Crystal record: SnGeSi14 (R3)

SnGeSi14 was built from GeSi7 (R3; itself made from Si by substitution) by replacing 50% of the Ge by Sn in an ordered pattern.

PBEsol: plane-wave DFT (VASP), gave the structure
SevenNet-0: machine-learned potential, relaxed for itself

Computing times, on virtual CPUs of a shared server
Method | k-points | One run
PBEsol (VASP) | 5×5×5 | 3.2 min on 2 CPUs
SevenNet-0 | n/a | under 1 s on 1 CPU
One run is the wall time to compute the 16-atom cell from scratch, at fixed geometry with those k-points, plus any analysis of its bands, orbitals and charges, which differs between methods.

The crystal is trigonal (R3). Its primitive cell in extended XYZ format, in Å:
16
Lattice="0 -5.4955 -3.8297 4.7592 -2.7478 3.8297 -4.7592 -2.7478 3.8297" pbc="T T T"
Si 0 -5.496 3.153
Si 0 -5.496 -2.415
Si -1.372 -7.454 3.443
Si -1.367 -1.946 1.522
Si 2.382 -5.705 3.443
Si -2.391 -8.454 1.522
Si -1.01 -3.328 3.443
Si 3.757 -6.087 1.522
Si 1.463 -3.602 0.359
Si 1.548 -8.952 2.255
Si -2.371 -5.175 0.359
Si 2.219 -2.426 2.255
Si 0.908 -7.709 0.359
Si -3.768 -5.108 2.255
Sn 0 -5.496 6.45
Ge 0 -5.496 0.711

Property | Method and value
Formation energy (eV/atom) | PBEsol gives 0.144, SevenNet-0 gives 0.208
Volume per atom (Å³) | PBEsol gives 18.78, SevenNet-0 gives 19.60
Bulk modulus (GPa) | SevenNet-0 gives 64

It has no band gap in PBEsol.

At 0 K, SevenNet-0 finds no imaginary vibration at the zone centre. In PBEsol it is unstable against its elements.